Orthorhombic Rb3VSi2O7 from first principles

The starting structure is that of K3ScSi2O7 (P63/mmc), with Sc replaced by V, and K replaced by Rb.

Method
VASP relaxed the atoms and the lattice in PBE+U, with PBE PAW potentials (O, Si, V_pv, Rb_sv), a 520 eV cutoff, Gaussian smearing of 0.05 eV, U = 3.25 eV on V d and 5×5×2 k-points along the computed cell's own vectors. r2SCAN was run once at that geometry, with no U, from the same starting spins. The spins are collinear and spin–orbit coupling is left out, so no moment has an orbital part. An atom's moment is the part within a sphere round it, so the atoms' moments needn't add up to the cell's. In a test, such moments on V to Ni lay typically 0.2 to 0.4 μB from measured ordered moments. In a test, a search of spin orders like the one below ended with antiparallel spins for three in four known antiferromagnets, and with parallel ones for seven in eight ferromagnets.

Computing times, on virtual CPUs of a shared server
Method | k-points | Work | Runs | Total CPU time
PBE+U (VASP) | 5×5×2 | 1 cell of 26 atoms, relaxed | 13 | 11 h
r2SCAN (VASP) | 5×5×2 | 1 cell of 26 atoms, fixed geometry | 1 | 2.2 h
A total includes any relaxation, mostly from another method's geometry, and further runs for band edges, spin states, other properties or references, whose cells and meshes can differ.

The relaxed crystal lies within 0.1 Å of the higher symmetry P63/mmc. In a test of crystals so near a higher symmetry, about one in twenty had stopped over 1 meV per atom short of its minimum. The PBE+U formation energy is against the pure elements, each relaxed by the same method but with no U on V. It includes the fitted corrections of Wang et al. (2021) that the Materials Project uses: −0.687 eV for each O and −1.700 eV for each V. In a test on known compounds, such values lay typically 0.05 eV per atom from measured enthalpies, and over 0.18 in one case of ten. It doesn't show whether the crystal is stable against other compounds.

Structure
The crystal is orthorhombic, Cmcm (No. 63), with a = 5.723 Å, b = 9.860 Å, c = 13.643 Å. These and the sites are of the conventional cell, and the computed one has 26 atoms.

Element | Site | Position | Spin moment in PBE+U (μB) | Spin moment in r2SCAN (μB)
O | 8f | 0, 0.6738, 0.0886 | 0.00 | −0.02
O | 16h | 0.2629, 0.4119, 0.0890 | 0.00 | −0.01
O | 4c | 0, 0.1681, 3/4 | 0.00 | 0.00
Si | 8f | 0, 0.1673, 0.6252 | 0.00 | 0.00
V | 4b | 0, 1/2, 0 | 1.88 | 1.91
Rb | 8f | 0, 0.1666, 0.1063 | 0.00 | 0.00
Rb | 4c | 0, 0.4989, 1/4 | 0.00 | 0.00

Results
Net spin moment of the 26-atom cell: PBE+U gives 4.00 μB, r2SCAN gives 4.10 μB
Formation energy: PBE+U gives −2.667 eV/atom
Volume: PBE+U gives 14.80 Å³ per atom

In PBE+U the state given has parallel spins, and a gap at the computed k-points. Its spins started with sizes of 3 μB on V. The crystal was first relaxed from a start with parallel spins, and one other pattern of signs was then tried at that geometry. The first state was taken further. The other had antiparallel spins that cancel, and lay within 1 meV per atom of V of it, above or below. So small a difference leaves the true order open. While the symmetry was kept, the lowest of these states had partly filled d levels and no gap. So it was relaxed again with no symmetry, which lets the d orbitals fill otherwise. That lowered it by 36 meV per atom, and gave the structure and values here. The orders weren't compared again. Any distortions of under 0.02 Å were then averaged out. The crystal started in the space group P63/mmc and ended in Cmcm. That change may belong to this one state at 0 K, and need not be seen in a sample.